Monoclinic Pd7Li3 from first principles

This crystal was modelled from Ni7Cu3 (C2/m) by replacing Cu by Li, then replacing Ni by Pd.

Method
PBEsol: plane-wave DFT (VASP), gave the structure
PET-OMat-S: machine-learned potential, relaxed for itself

Computing times, on virtual CPUs of a shared AMD EPYC server
Method | k-points | One run
PBEsol (VASP) | 9×9×6 | not given
r2SCAN (GPAW) | 9×9×6 | 34 min on 8 CPUs
OFR2 (VASP) | 9×9×6 | not given
PET-OMat-S | n/a | under 1 s on 1 CPU
One run is the wall time to compute the 10-atom cell from scratch, at fixed geometry with those k-points, plus any analysis of its bands, orbitals and charges, which differs between methods.

The density of states is a broadened average over interpolated bands, and can be 20% or more from the value at the Fermi level itself.

Properties
Property | PBEsol | PET-OMat-S
Formation energy (eV/atom) | −0.252 | −0.303
Volume per atom (Å³) | 13.85 | 14.56
Bulk modulus (GPa) | n/a | 109
Density of states at E_F (states/eV per atom) | 0.79 | n/a

It has no band gap in PBEsol, and the states at the Fermi level are mainly Pd d.

Stability
At 0 K, PET-OMat-S finds no imaginary vibration in a supercell of 80 atoms.

Structure
{"space_group": "C2/m (No. 12)", "abc_angstrom": [13.713, 3.84, 5.351], "angles": [90, 100.48, 90], "sites": [["Pd", "2a", 0, 0, 0], ["Pd", "4i", 0.1991, 0, 0.5973], ["Pd", "4i", 0.6014, 0, 0.2929], ["Pd", "4i", 0.3995, 0, 0.2085], ["Li", "2c", 0, 0, 0.5], ["Li", "4i", 0.1962, 0, 0.0961]]}